Relaxed structures: MoCu

In MoCu, every Cu atom was replaced by Al, Ni, Ag or Ir. Each began in the structure of MoCu, and the atoms and the lattice relaxed within its symmetry.

MoAl (R-3m), unstable to distortion according to a learned potential, relaxed in PBEsol:
{"group": "R-3m", "cell": {"a": 2.806, "c": 13.416}, "sites": [["Al", "3b", 0, 0, 0.5], ["Mo", "3a", 0, 0, 0]]}

MoAg (R-3m), held on the lattice of MoCu, relaxed in PBEsol:
{"group": "R-3m", "cell": {"a": 2.64, "c": 13.528}, "sites": [["Ag", "3b", 0, 0, 0.5], ["Mo", "3a", 0, 0, 0]]}
